Relaxed structures: MgScGaO4

A uniaxial stress strained MgScGaO4 along [0001]. Positive strain is tensile. The atoms and the rest of the lattice relaxed, so that the only stress is the imposed one.

MgScGaO4 (R3m), +1.5% uniaxial strain along [0001], relaxed in PBE (Quantum ESPRESSO):
{"group": "R3m", "cell": {"a": 3.316, "c": 25.681}, "sites": [["Ga", "3a", 0, 0, 0.2136], ["Mg", "3a", 0, 0, 0.7819], ["O", "3a", 0, 0, 0.1354], ["O", "3a", 0, 0, 0.2904], ["O", "3a", 0, 0, 0.7032], ["O", "3a", 0, 0, 0.8782], ["Sc", "3a", 0, 0, 0.9973]]}

MgScGaO4 (R3m), +3% uniaxial strain along [0001], relaxed in PBE (Quantum ESPRESSO):
{"group": "R3m", "cell": {"a": 3.302, "c": 26.06}, "sites": [["Ga", "3a", 0, 0, 0.2136], ["Mg", "3a", 0, 0, 0.7813], ["O", "3a", 0, 0, 0.1359], ["O", "3a", 0, 0, 0.2903], ["O", "3a", 0, 0, 0.7032], ["O", "3a", 0, 0, 0.8787], ["Sc", "3a", 0, 0, 0.997]]}

MgScGaO4 (R3m), +4.5% uniaxial strain along [0001], relaxed in PBE (Quantum ESPRESSO):
{"group": "R3m", "cell": {"a": 3.29, "c": 26.44}, "sites": [["Ga", "3a", 0, 0, 0.2136], ["Mg", "3a", 0, 0, 0.7807], ["O", "3a", 0, 0, 0.1364], ["O", "3a", 0, 0, 0.2903], ["O", "3a", 0, 0, 0.7032], ["O", "3a", 0, 0, 0.8792], ["Sc", "3a", 0, 0, 0.9968]]}

MgScGaO4 (R3m), +4.5% uniaxial strain along [0001], other dimensions held, relaxed in PBE (Quantum ESPRESSO):
{"group": "R3m", "cell": {"a": 3.33, "c": 26.44}, "sites": [["Ga", "3a", 0, 0, 0.2137], ["Mg", "3a", 0, 0, 0.7812], ["O", "3a", 0, 0, 0.1363], ["O", "3a", 0, 0, 0.2903], ["O", "3a", 0, 0, 0.7028], ["O", "3a", 0, 0, 0.8789], ["Sc", "3a", 0, 0, 0.9967]]}
